Relaxed structures: HfSiC2

Hydrostatic pressure was applied to HfSiC2. The atoms and the lattice relaxed at each pressure.

HfSiC2 (P63mc), relaxed in WC (SIESTA):
{"group": "P6_3mc", "cell": {"a": 3.36, "c": 10.773}, "sites": [["C", "2a", 0, 0, 0.0145], ["C", "2b", "1/3", "2/3", 0.7375], ["Hf", "2a", 0, 0, 0.308], ["Si", "2b", "1/3", "2/3", 0.564]]}

HfSiC2 (P63mc), at 2.5 GPa, relaxed in PBEsol (VASP):
{"group": "P6_3mc", "cell": {"a": 3.329, "c": 10.667}, "sites": [["C", "2a", 0, 0, 0.0156], ["C", "2b", "1/3", "2/3", 0.7367], ["Hf", "2a", 0, 0, 0.3079], ["Si", "2b", "1/3", "2/3", 0.5638]]}

HfSiC2 (P63mc), at 2.5 GPa, relaxed in WC (SIESTA):
{"group": "P6_3mc", "cell": {"a": 3.344, "c": 10.726}, "sites": [["C", "2a", 0, 0, 0.0147], ["C", "2b", "1/3", "2/3", 0.7373], ["Hf", "2a", 0, 0, 0.3082], ["Si", "2b", "1/3", "2/3", 0.5637]]}

HfSiC2 (P63mc), at 5 GPa, relaxed in PBEsol (VASP):
{"group": "P6_3mc", "cell": {"a": 3.315, "c": 10.618}, "sites": [["C", "2a", 0, 0, 0.0159], ["C", "2b", "1/3", "2/3", 0.7366], ["Hf", "2a", 0, 0, 0.3081], ["Si", "2b", "1/3", "2/3", 0.5635]]}

HfSiC2 (P63mc), at 5 GPa, relaxed in WC (SIESTA):
{"group": "P6_3mc", "cell": {"a": 3.329, "c": 10.679}, "sites": [["C", "2a", 0, 0, 0.015], ["C", "2b", "1/3", "2/3", 0.7372], ["Hf", "2a", 0, 0, 0.3083], ["Si", "2b", "1/3", "2/3", 0.5635]]}

HfSiC2 (P63mc), at 7.5 GPa, relaxed in PBEsol (VASP):
{"group": "P6_3mc", "cell": {"a": 3.301, "c": 10.575}, "sites": [["C", "2a", 0, 0, 0.0161], ["C", "2b", "1/3", "2/3", 0.7364], ["Hf", "2a", 0, 0, 0.3083], ["Si", "2b", "1/3", "2/3", 0.5632]]}

HfSiC2 (P63mc), at 7.5 GPa, relaxed in WC (SIESTA):
{"group": "P6_3mc", "cell": {"a": 3.315, "c": 10.636}, "sites": [["C", "2a", 0, 0, 0.0153], ["C", "2b", "1/3", "2/3", 0.737], ["Hf", "2a", 0, 0, 0.3085], ["Si", "2b", "1/3", "2/3", 0.5632]]}

HfSiC2 (P63mc), at 10 GPa, relaxed in PBEsol (VASP):
{"group": "P6_3mc", "cell": {"a": 3.287, "c": 10.532}, "sites": [["C", "2a", 0, 0, 0.0163], ["C", "2b", "1/3", "2/3", 0.7363], ["Hf", "2a", 0, 0, 0.3084], ["Si", "2b", "1/3", "2/3", 0.5629]]}

HfSiC2 (P63mc), at 10 GPa, relaxed in WC (SIESTA):
{"group": "P6_3mc", "cell": {"a": 3.301, "c": 10.593}, "sites": [["C", "2a", 0, 0, 0.0156], ["C", "2b", "1/3", "2/3", 0.7368], ["Hf", "2a", 0, 0, 0.3087], ["Si", "2b", "1/3", "2/3", 0.563]]}
